Relaxed structures: YFeGa

Biaxial strain was applied to YFeGa in the (110) plane. Positive strain is tensile. Indices refer to the conventional cell of the ordered crystal (P4/nmm). The atoms and the rest of the lattice relaxed, so that the only stress is the imposed one.

YFeGa (P4/nmm), relaxed in r2SCAN (VASP):
{"group": "P4/nmm", "origin": 2, "cell": {"a": 4.249, "c": 6.249}, "sites": [["Fe", "2a", 0.25, 0.75, 0], ["Ga", "2c", 0.25, 0.25, 0.188], ["Y", "2c", 0.25, 0.25, 0.7031]]}

YFeGa (P4/nmm), relaxed in rSCAN (GPAW):
{"group": "P4/nmm", "origin": 2, "cell": {"a": 4.25, "c": 6.267}, "sites": [["Fe", "2a", 0.25, 0.75, 0], ["Ga", "2c", 0.25, 0.25, 0.1878], ["Y", "2c", 0.25, 0.25, 0.7034]]}

YFeGa (P4/nmm), relaxed in rMS-RPBEl (VASP):
{"group": "P4/nmm", "origin": 2, "cell": {"a": 4.27, "c": 6.279}, "sites": [["Fe", "2a", 0.25, 0.75, 0], ["Ga", "2c", 0.25, 0.25, 0.1855], ["Y", "2c", 0.25, 0.25, 0.7023]]}

YFeGa (P4/nmm), relaxed in WC (SIESTA):
{"group": "P4/nmm", "origin": 2, "cell": {"a": 4.185, "c": 6.313}, "sites": [["Fe", "2a", 0.25, 0.75, 0], ["Ga", "2c", 0.25, 0.25, 0.1966], ["Y", "2c", 0.25, 0.25, 0.7008]]}

YFeGa (P4/nmm), -2% biaxial strain in the (110) plane, relaxed in r2SCAN (VASP):
{"group": "Cmme", "cell": {"a": 5.89, "b": 6.065, "c": 6.125}, "sites": [["Fe", "4a", 0.25, 0, 0], ["Ga", "4g", 0, 0.25, 0.81], ["Y", "4g", 0, 0.25, 0.301]]}

YFeGa (P4/nmm), -2% biaxial strain in the (110) plane, relaxed in PBEsol (VASP):
{"group": "Cmme", "cell": {"a": 5.796, "b": 5.976, "c": 6.149}, "sites": [["Fe", "4a", 0.25, 0, 0], ["Ga", "4g", 0, 0.25, 0.8059], ["Y", "4g", 0, 0.25, 0.3016]]}

YFeGa (P4/nmm), -2% biaxial strain in the (110) plane, relaxed in rMS-RPBEl (VASP):
{"group": "Cmme", "cell": {"a": 5.919, "b": 6.091, "c": 6.151}, "sites": [["Fe", "4a", 0.25, 0, 0], ["Ga", "4g", 0, 0.25, 0.8133], ["Y", "4g", 0, 0.25, 0.3024]]}

YFeGa (P4/nmm), -1% biaxial strain in the (110) plane, relaxed in r2SCAN (VASP):
{"group": "Cmme", "cell": {"a": 5.95, "b": 6.037, "c": 6.188}, "sites": [["Fe", "4a", 0.25, 0, 0], ["Ga", "4g", 0, 0.25, 0.8111], ["Y", "4g", 0, 0.25, 0.2991]]}

YFeGa (P4/nmm), -1% biaxial strain in the (110) plane, relaxed in PBEsol (VASP):
{"group": "Cmme", "cell": {"a": 5.855, "b": 5.944, "c": 6.212}, "sites": [["Fe", "4a", 0.25, 0, 0], ["Ga", "4g", 0, 0.25, 0.8071], ["Y", "4g", 0, 0.25, 0.2999]]}

YFeGa (P4/nmm), -1% biaxial strain in the (110) plane, relaxed in rMS-RPBEl (VASP):
{"group": "Cmme", "cell": {"a": 5.979, "b": 6.065, "c": 6.214}, "sites": [["Fe", "4a", 0.25, 0, 0], ["Ga", "4g", 0, 0.25, 0.8152], ["Y", "4g", 0, 0.25, 0.3007]]}

YFeGa (P4/nmm), +1% biaxial strain in the (110) plane, relaxed in r2SCAN (VASP):
{"group": "Cmme", "cell": {"a": 5.984, "b": 6.07, "c": 6.313}, "sites": [["Fe", "4a", 0.25, 0, 0], ["Ga", "4g", 0, 0.25, 0.1865], ["Y", "4g", 0, 0.25, 0.7053]]}

YFeGa (P4/nmm), +1% biaxial strain in the (110) plane, relaxed in PBEsol (VASP):
{"group": "Cmme", "cell": {"a": 5.887, "b": 5.973, "c": 6.337}, "sites": [["Fe", "4a", 0.25, 0, 0], ["Ga", "4g", 0, 0.25, 0.19], ["Y", "4g", 0, 0.25, 0.7035]]}

YFeGa (P4/nmm), +1% biaxial strain in the (110) plane, relaxed in rMS-RPBEl (VASP):
{"group": "Cmme", "cell": {"a": 6.01, "b": 6.1, "c": 6.339}, "sites": [["Fe", "4a", 0.25, 0, 0], ["Ga", "4g", 0, 0.25, 0.1848], ["Y", "4g", 0, 0.25, 0.7045]]}

YFeGa (P4/nmm), +2% biaxial strain in the (110) plane, relaxed in r2SCAN (VASP):
{"group": "Cmme", "cell": {"a": 5.958, "b": 6.13, "c": 6.375}, "sites": [["Fe", "4a", 0.25, 0, 0], ["Ga", "4g", 0, 0.25, 0.1852], ["Y", "4g", 0, 0.25, 0.7076]]}

YFeGa (P4/nmm), +2% biaxial strain in the (110) plane, relaxed in PBEsol (VASP):
{"group": "Cmme", "cell": {"a": 5.862, "b": 6.032, "c": 6.4}, "sites": [["Fe", "4a", 0.25, 0, 0], ["Ga", "4g", 0, 0.25, 0.1883], ["Y", "4g", 0, 0.25, 0.7055]]}

YFeGa (P4/nmm), +2% biaxial strain in the (110) plane, relaxed in rSCAN (GPAW):
{"group": "Cmme", "cell": {"a": 5.959, "b": 6.134, "c": 6.386}, "sites": [["Fe", "4a", 0.25, 0, 0], ["Ga", "4g", 0, 0.25, 0.1849], ["Y", "4g", 0, 0.25, 0.7077]]}

YFeGa (P4/nmm), +2% biaxial strain in the (110) plane, relaxed in rMS-RPBEl (VASP):
{"group": "Cmme", "cell": {"a": 5.981, "b": 6.16, "c": 6.402}, "sites": [["Fe", "4a", 0.25, 0, 0], ["Ga", "4g", 0, 0.25, 0.184], ["Y", "4g", 0, 0.25, 0.707]]}

YFeGa (P4/nmm), +2% biaxial strain in the (110) plane, relaxed in WC (SIESTA):
{"group": "Cmme", "cell": {"a": 5.864, "b": 6.038, "c": 6.44}, "sites": [["Fe", "4a", 0.25, 0, 0], ["Ga", "4g", 0, 0.25, 0.1935], ["Y", "4g", 0, 0.25, 0.7044]]}

YFeGa (P4/nmm), +2% biaxial strain in the (110) plane, other dimensions held, relaxed in r2SCAN (VASP):
{"group": "Cmme", "cell": {"a": 6.01, "b": 6.13, "c": 6.375}, "sites": [["Fe", "4a", 0.25, 0, 0], ["Ga", "4g", 0, 0.25, 0.1848], ["Y", "4g", 0, 0.25, 0.7084]]}

YFeGa (P4/nmm), +2% biaxial strain in the (110) plane, other dimensions held, relaxed in PBEsol (VASP):
{"group": "Cmme", "cell": {"a": 5.914, "b": 6.032, "c": 6.4}, "sites": [["Fe", "4a", 0.25, 0, 0], ["Ga", "4g", 0, 0.25, 0.1877], ["Y", "4g", 0, 0.25, 0.7067]]}

YFeGa (P4/nmm), +2% biaxial strain in the (110) plane, other dimensions held, relaxed in rMS-RPBEl (VASP):
{"group": "Cmme", "cell": {"a": 6.039, "b": 6.16, "c": 6.402}, "sites": [["Fe", "4a", 0.25, 0, 0], ["Ga", "4g", 0, 0.25, 0.1841], ["Y", "4g", 0, 0.25, 0.708]]}
